Relaxed structures: GaAlP2

A uniaxial stress strained GaAlP2 along [11-20]. Positive strain is tensile. The atoms and the rest of the lattice relaxed, so that the only stress is the imposed one.

GaAlP2 (P3m1), relaxed in PBE+D3 (GPAW):
{"group": "P3m1", "cell": {"a": 3.877, "c": 12.764}, "sites": [["Al", "1a", 0, 0, 0.249], ["Al", "1c", "2/3", "1/3", 0.0003], ["Ga", "1a", 0, 0, 0.7509], ["Ga", "1c", "2/3", "1/3", 0.4996], ["P", "1a", 0, 0, 0.4354], ["P", "1a", 0, 0, 0.9387], ["P", "1c", "2/3", "1/3", 0.187], ["P", "1c", "2/3", "1/3", 0.6871]]}

GaAlP2 (P3m1), relaxed in MS2 (GPAW):
{"group": "P3m1", "cell": {"a": 3.869, "c": 12.726}, "sites": [["Al", "1a", 0, 0, 0.2491], ["Al", "1c", "2/3", "1/3", 0.0001], ["Ga", "1a", 0, 0, 0.7506], ["Ga", "1c", "2/3", "1/3", 0.4998], ["P", "1a", 0, 0, 0.4358], ["P", "1a", 0, 0, 0.9384], ["P", "1c", "2/3", "1/3", 0.187], ["P", "1c", "2/3", "1/3", 0.6872]]}

GaAlP2 (P3m1), -1.5% uniaxial strain along [11-20], relaxed in PBE (VASP):
{"group": "Cm", "cell": {"a": 6.757, "b": 3.825, "c": 12.801, "beta": 90.0}, "sites": [["Al", "2a", 0.3336, 0, 0], ["Al", "2a", 0.4996, 0.5, 0.2498], ["Ga", "2a", 0.3336, 0, 0.5003], ["Ga", "2a", 0.4999, 0.5, 0.7504], ["P", "2a", 0.0023, 0, 0.4364], ["P", "2a", 0.0024, 0, 0.9373], ["P", "2a", 0.3307, 0, 0.1867], ["P", "2a", 0.3312, 0, 0.687]]}

GaAlP2 (P3m1), -1.5% uniaxial strain along [11-20], relaxed in PBE+D3 (GPAW):
{"group": "Cm", "cell": {"a": 6.749, "b": 3.819, "c": 12.792, "beta": 90.0}, "sites": [["Al", "2a", 0.3338, 0, 0.0006], ["Al", "2a", 0.4995, 0.5, 0.2493], ["Ga", "2a", 0.3336, 0, 0.4999], ["Ga", "2a", 0.4998, 0.5, 0.7511], ["P", "2a", 0.0025, 0, 0.4352], ["P", "2a", 0.0027, 0, 0.9383], ["P", "2a", 0.3305, 0, 0.1867], ["P", "2a", 0.3309, 0, 0.6869]]}

GaAlP2 (P3m1), -1.5% uniaxial strain along [11-20], relaxed in MS2 (GPAW):
{"group": "Cm", "cell": {"a": 6.734, "b": 3.811, "c": 12.755, "beta": 90.0}, "sites": [["Al", "2a", 0.3336, 0, 0.0003], ["Al", "2a", 0.4997, 0.5, 0.2494], ["Ga", "2a", 0.3335, 0, 0.5001], ["Ga", "2a", 0.4999, 0.5, 0.7509], ["P", "2a", 0.0023, 0, 0.4356], ["P", "2a", 0.0025, 0, 0.9381], ["P", "2a", 0.3308, 0, 0.1867], ["P", "2a", 0.331, 0, 0.6869]]}

GaAlP2 (P3m1), -0.75% uniaxial strain along [11-20], relaxed in PBE (VASP):
{"group": "Cm", "cell": {"a": 6.742, "b": 3.854, "c": 12.787, "beta": 90.0}, "sites": [["Al", "2a", 0.3335, 0, 0.9999], ["Al", "2a", 0.4998, 0.5, 0.2496], ["Ga", "2a", 0.3335, 0, 0.5001], ["Ga", "2a", 0.4999, 0.5, 0.7503], ["P", "2a", 0.0011, 0, 0.4365], ["P", "2a", 0.0012, 0, 0.9375], ["P", "2a", 0.332, 0, 0.1869], ["P", "2a", 0.3323, 0, 0.6872]]}

GaAlP2 (P3m1), -0.75% uniaxial strain along [11-20], relaxed in PBE+D3 (GPAW):
{"group": "Cm", "cell": {"a": 6.732, "b": 3.848, "c": 12.778, "beta": 90.0}, "sites": [["Al", "2a", 0.3336, 0, 0.0004], ["Al", "2a", 0.4997, 0.5, 0.2491], ["Ga", "2a", 0.3335, 0, 0.4998], ["Ga", "2a", 0.4999, 0.5, 0.751], ["P", "2a", 0.0013, 0, 0.4353], ["P", "2a", 0.0014, 0, 0.9385], ["P", "2a", 0.3319, 0, 0.1868], ["P", "2a", 0.3321, 0, 0.687]]}

GaAlP2 (P3m1), -0.75% uniaxial strain along [11-20], relaxed in MS2 (GPAW):
{"group": "Cm", "cell": {"a": 6.718, "b": 3.84, "c": 12.741, "beta": 90.0}, "sites": [["Al", "2a", 0.3335, 0, 0.0002], ["Al", "2a", 0.4998, 0.5, 0.2493], ["Ga", "2a", 0.3334, 0, 0.4999], ["Ga", "2a", 0.4999, 0.5, 0.7507], ["P", "2a", 0.0012, 0, 0.4357], ["P", "2a", 0.0013, 0, 0.9383], ["P", "2a", 0.3321, 0, 0.1869], ["P", "2a", 0.3322, 0, 0.6871]]}

GaAlP2 (P3m1), +0.75% uniaxial strain along [11-20], relaxed in PBE (VASP):
{"group": "Cm", "cell": {"a": 6.711, "b": 3.913, "c": 12.76, "beta": 90.0}, "sites": [["Al", "2a", 0.1669, 0.5, 0.9997], ["Al", "2a", 0.4997, 0.5, 0.2493], ["Ga", "2a", 0.1668, 0.5, 0.4999], ["Ga", "2a", 0.4999, 0.5, 0.7501], ["P", "2a", 0.0011, 0, 0.4367], ["P", "2a", 0.0013, 0, 0.9379], ["P", "2a", 0.1653, 0.5, 0.1871], ["P", "2a", 0.1656, 0.5, 0.6874]]}

GaAlP2 (P3m1), +0.75% uniaxial strain along [11-20], relaxed in PBE+D3 (GPAW):
{"group": "Cm", "cell": {"a": 6.698, "b": 3.906, "c": 12.75, "beta": 90.0}, "sites": [["Al", "2a", 0.1669, 0.5, 0.0002], ["Al", "2a", 0.4997, 0.5, 0.2488], ["Ga", "2a", 0.1668, 0.5, 0.4995], ["Ga", "2a", 0.4998, 0.5, 0.7507], ["P", "2a", 0.0013, 0, 0.4355], ["P", "2a", 0.0014, 0, 0.9388], ["P", "2a", 0.1652, 0.5, 0.1871], ["P", "2a", 0.1654, 0.5, 0.6873]]}

GaAlP2 (P3m1), +0.75% uniaxial strain along [11-20], relaxed in MS2 (GPAW):
{"group": "Cm", "cell": {"a": 6.685, "b": 3.898, "c": 12.711, "beta": 90.0}, "sites": [["Al", "2a", 0.1668, 0.5, 0.9999], ["Al", "2a", 0.4998, 0.5, 0.249], ["Ga", "2a", 0.1668, 0.5, 0.4996], ["Ga", "2a", 0.4999, 0.5, 0.7505], ["P", "2a", 0.0012, 0, 0.4359], ["P", "2a", 0.0012, 0, 0.9386], ["P", "2a", 0.1654, 0.5, 0.1871], ["P", "2a", 0.1655, 0.5, 0.6873]]}

GaAlP2 (P3m1), +1.5% uniaxial strain along [11-20], relaxed in PBE (VASP):
{"group": "Cm", "cell": {"a": 6.695, "b": 3.942, "c": 12.746, "beta": 90.0}, "sites": [["Al", "2a", 0.1671, 0.5, 0.9996], ["Al", "2a", 0.4995, 0.5, 0.2491], ["Ga", "2a", 0.167, 0.5, 0.4997], ["Ga", "2a", 0.4998, 0.5, 0.75], ["P", "2a", 0.0023, 0, 0.4367], ["P", "2a", 0.0026, 0, 0.938], ["P", "2a", 0.1639, 0.5, 0.1873], ["P", "2a", 0.1645, 0.5, 0.6875]]}

GaAlP2 (P3m1), +1.5% uniaxial strain along [11-20], relaxed in PBE+D3 (GPAW):
{"group": "Cm", "cell": {"a": 6.681, "b": 3.935, "c": 12.736, "beta": 90.0}, "sites": [["Al", "2a", 0.1672, 0.5, 0.0001], ["Al", "2a", 0.4994, 0.5, 0.2487], ["Ga", "2a", 0.1671, 0.5, 0.4993], ["Ga", "2a", 0.4997, 0.5, 0.7506], ["P", "2a", 0.0026, 0, 0.4356], ["P", "2a", 0.0028, 0, 0.939], ["P", "2a", 0.1638, 0.5, 0.1872], ["P", "2a", 0.1641, 0.5, 0.6874]]}

GaAlP2 (P3m1), +1.5% uniaxial strain along [11-20], relaxed in MS2 (GPAW):
{"group": "Cm", "cell": {"a": 6.669, "b": 3.927, "c": 12.696, "beta": 90.0}, "sites": [["Al", "2a", 0.167, 0.5, 0.9998], ["Al", "2a", 0.4996, 0.5, 0.2489], ["Ga", "2a", 0.1669, 0.5, 0.4995], ["Ga", "2a", 0.4998, 0.5, 0.7503], ["P", "2a", 0.0024, 0, 0.436], ["P", "2a", 0.0026, 0, 0.9387], ["P", "2a", 0.1641, 0.5, 0.1873], ["P", "2a", 0.1643, 0.5, 0.6875]]}

GaAlP2 (P3m1), +1.5% uniaxial strain along [11-20], other dimensions held, relaxed in PBE (VASP):
{"group": "Cm", "cell": {"a": 6.727, "b": 3.942, "c": 12.774, "beta": 90.0}, "sites": [["Al", "2a", 0.167, 0.5, 0.9996], ["Al", "2a", 0.4996, 0.5, 0.2491], ["Ga", "2a", 0.1669, 0.5, 0.4997], ["Ga", "2a", 0.4998, 0.5, 0.75], ["P", "2a", 0.0017, 0, 0.4367], ["P", "2a", 0.0019, 0, 0.9381], ["P", "2a", 0.1647, 0.5, 0.1873], ["P", "2a", 0.1651, 0.5, 0.6875]]}

GaAlP2 (P3m1), +1.5% uniaxial strain along [11-20], other dimensions held, relaxed in PBE+D3 (GPAW):
{"group": "Cm", "cell": {"a": 6.715, "b": 3.935, "c": 12.764, "beta": 90.0}, "sites": [["Al", "2a", 0.167, 0.5, 0.0001], ["Al", "2a", 0.4996, 0.5, 0.2487], ["Ga", "2a", 0.167, 0.5, 0.4993], ["Ga", "2a", 0.4998, 0.5, 0.7506], ["P", "2a", 0.0019, 0, 0.4357], ["P", "2a", 0.0021, 0, 0.939], ["P", "2a", 0.1646, 0.5, 0.1873], ["P", "2a", 0.1648, 0.5, 0.6874]]}

GaAlP2 (P3m1), +1.5% uniaxial strain along [11-20], other dimensions held, relaxed in MS2 (GPAW):
{"group": "Cm", "cell": {"a": 6.702, "b": 3.927, "c": 12.726, "beta": 90.0}, "sites": [["Al", "2a", 0.1669, 0.5, 0.9998], ["Al", "2a", 0.4997, 0.5, 0.2489], ["Ga", "2a", 0.1668, 0.5, 0.4995], ["Ga", "2a", 0.4999, 0.5, 0.7503], ["P", "2a", 0.0017, 0, 0.436], ["P", "2a", 0.0019, 0, 0.9387], ["P", "2a", 0.1648, 0.5, 0.1873], ["P", "2a", 0.1649, 0.5, 0.6875]]}
